Relaxed structures: TiRh5

Films of TiRh5 with (100) faces were cut to different thicknesses. Each has the bulk's composition, and bare surfaces. The in-plane lattice was held at the bulk's, and all atoms relaxed.

TiRh5 (Cmmm), relaxed in r2SCAN+D3(BJ):
{"group": "Cmmm", "cell": {"a": 3.786, "b": 11.446, "c": 3.795}, "sites": [["Rh", "2c", 0, 0.5, 0.5], ["Rh", "4i", 0, 0.3359, 0], ["Rh", "4j", 0, 0.1673, 0.5], ["Ti", "2a", 0, 0, 0]]}

The (100) surface of TiRh5 (Cmmm), 3.8 Å film, relaxed in r2SCAN:
12
Lattice="3.8132 0 0 0 11.4985 0 0 0 14.8926" pbc="T T F"
Rh 1.907 3.758 6.469
Rh 1.907 7.74 6.469
Ti 0 5.749 6.561
Rh 1.907 0 6.7
Rh 0 1.851 6.706
Rh 0 9.648 6.706
Rh 0 3.899 8.187
Rh 1.907 5.749 8.193
Rh 0 7.6 8.187
Ti 0 0 8.331
Rh 1.907 1.991 8.424
Rh 1.907 9.508 8.424

The (100) surface of TiRh5 (Cmmm), 3.8 Å film, relaxed in PBEsol:
12
Lattice="3.788 0 0 0 11.4386 0 0 0 14.8926" pbc="T T F"
Rh 1.894 3.721 6.472
Ti 0 5.719 6.517
Rh 1.894 7.718 6.472
Rh 1.894 0 6.739
Rh 0 1.828 6.71
Rh 0 9.61 6.71
Rh 0 3.891 8.183
Rh 1.894 5.719 8.154
Rh 0 7.548 8.183
Ti 0 0 8.376
Rh 1.894 1.999 8.42
Rh 1.894 9.44 8.42

The (100) surface of TiRh5 (Cmmm), 3.8 Å film, relaxed in r2SCAN+D3(BJ):
12
Lattice="3.7945 0 0 0 11.4468 0 0 0 14.8926" pbc="T T F"
Rh 1.897 3.757 6.475
Rh 1.897 7.69 6.475
Ti 0 5.723 6.572
Rh 1.897 0 6.668
Rh 0 1.85 6.683
Rh 0 9.597 6.683
Rh 0 3.874 8.209
Rh 1.897 5.723 8.225
Rh 0 7.573 8.209
Ti 0 0 8.32
Rh 1.897 1.967 8.417
Rh 1.897 9.48 8.417

The (100) surface of TiRh5 (Cmmm), 5.7 Å film, relaxed in r2SCAN:
18
Lattice="3.8132 0 0 0 11.4985 0 0 0 16.7852" pbc="T T F"
Rh 1.907 3.844 6.535
Rh 1.907 7.655 6.535
Rh 1.907 0 6.596
Rh 0 1.857 6.567
Ti 0 5.749 6.613
Rh 0 9.642 6.567
Ti 0 0 8.393
Rh 1.907 1.925 8.393
Rh 0 3.916 8.393
Rh 1.907 5.749 8.393
Rh 0 7.583 8.393
Rh 1.907 9.574 8.393
Rh 1.907 0 10.19
Rh 0 1.857 10.218
Rh 1.907 3.844 10.25
Ti 0 5.749 10.172
Rh 1.907 7.655 10.25
Rh 0 9.642 10.218

The (100) surface of TiRh5 (Cmmm), 5.7 Å film, relaxed in PBEsol:
18
Lattice="3.788 0 0 0 11.4386 0 0 0 16.7852" pbc="T T F"
Rh 1.894 0 6.597
Rh 0 1.853 6.572
Rh 1.894 3.81 6.553
Ti 0 5.719 6.605
Rh 1.894 7.629 6.553
Rh 0 9.586 6.572
Ti 0 0 8.393
Rh 1.894 1.911 8.393
Rh 0 3.89 8.393
Rh 1.894 5.719 8.393
Rh 0 7.549 8.393
Rh 1.894 9.527 8.393
Rh 1.894 0 10.188
Rh 0 1.853 10.213
Rh 1.894 3.81 10.232
Ti 0 5.719 10.18
Rh 1.894 7.629 10.232
Rh 0 9.586 10.213

The (100) surface of TiRh5 (Cmmm), 5.7 Å film, relaxed in r2SCAN+D3(BJ):
18
Lattice="3.7945 0 0 0 11.4468 0 0 0 16.7852" pbc="T T F"
Rh 1.897 3.83 6.529
Rh 1.897 7.617 6.529
Rh 1.897 0 6.59
Rh 0 1.85 6.559
Ti 0 5.723 6.605
Rh 0 9.597 6.559
Ti 0 0 8.393
Rh 1.897 1.916 8.393
Rh 0 3.896 8.393
Rh 1.897 5.723 8.393
Rh 0 7.551 8.393
Rh 1.897 9.531 8.393
Rh 1.897 0 10.195
Rh 0 1.85 10.226
Ti 0 5.723 10.181
Rh 0 9.597 10.226
Rh 1.897 3.83 10.257
Rh 1.897 7.617 10.257

The (100) surface of TiRh5 (Cmmm), 7.6 Å film, relaxed in r2SCAN:
24
Lattice="3.8132 0 0 0 11.4985 0 0 0 18.6778" pbc="T T F"
Rh 1.907 3.878 6.519
Rh 1.907 7.62 6.519
Rh 1.907 0 6.598
Rh 0 1.883 6.556
Ti 0 5.749 6.648
Rh 0 9.615 6.556
Ti 0 0 8.312
Rh 1.907 1.924 8.386
Rh 0 3.889 8.369
Rh 1.907 5.749 8.418
Rh 0 7.609 8.369
Rh 1.907 9.575 8.386
Rh 1.907 0 10.26
Rh 0 1.86 10.309
Rh 1.907 3.825 10.292
Rh 1.907 7.673 10.292
Rh 0 9.639 10.309
Ti 0 5.749 10.365
Ti 0 0 12.03
Rh 0 3.866 12.121
Rh 1.907 5.749 12.08
Rh 0 7.633 12.121
Rh 1.907 1.871 12.159
Rh 1.907 9.628 12.159

The (100) surface of TiRh5 (Cmmm), 7.6 Å film, relaxed in PBEsol:
24
Lattice="3.788 0 0 0 11.4386 0 0 0 18.6778" pbc="T T F"
Rh 1.894 3.828 6.54
Rh 1.894 7.61 6.54
Rh 1.894 0 6.614
Rh 0 1.875 6.576
Ti 0 5.719 6.63
Rh 0 9.564 6.576
Ti 0 0 8.336
Rh 1.894 1.909 8.4
Rh 0 3.858 8.361
Rh 1.894 5.719 8.397
Rh 0 7.581 8.361
Rh 1.894 9.53 8.4
Rh 1.894 0 10.281
Rh 0 1.862 10.317
Rh 1.894 3.81 10.278
Ti 0 5.719 10.342
Rh 1.894 7.628 10.278
Rh 0 9.577 10.317
Ti 0 0 12.048
Rh 1.894 1.891 12.138
Rh 0 3.844 12.101
Rh 1.894 5.719 12.064
Rh 0 7.594 12.101
Rh 1.894 9.548 12.138

The (100) surface of TiRh5 (Cmmm), 7.6 Å film, relaxed in r2SCAN+D3(BJ):
24
Lattice="3.7945 0 0 0 11.4468 0 0 0 18.6778" pbc="T T F"
Rh 0 1.877 6.549
Rh 1.897 3.868 6.515
Rh 1.897 7.579 6.515
Rh 0 9.57 6.549
Rh 1.897 0 6.593
Ti 0 5.723 6.641
Ti 0 0 8.316
Rh 1.897 1.915 8.384
Rh 0 3.871 8.374
Rh 1.897 5.723 8.425
Rh 0 7.576 8.374
Rh 1.897 9.532 8.384
Rh 1.897 0 10.253
Rh 0 1.852 10.303
Rh 1.897 3.808 10.294
Rh 1.897 7.638 10.294
Rh 0 9.595 10.303
Ti 0 5.723 10.362
Ti 0 0 12.036
Rh 0 3.846 12.128
Rh 1.897 5.723 12.084
Rh 0 7.601 12.128
Rh 1.897 1.856 12.162
Rh 1.897 9.591 12.162
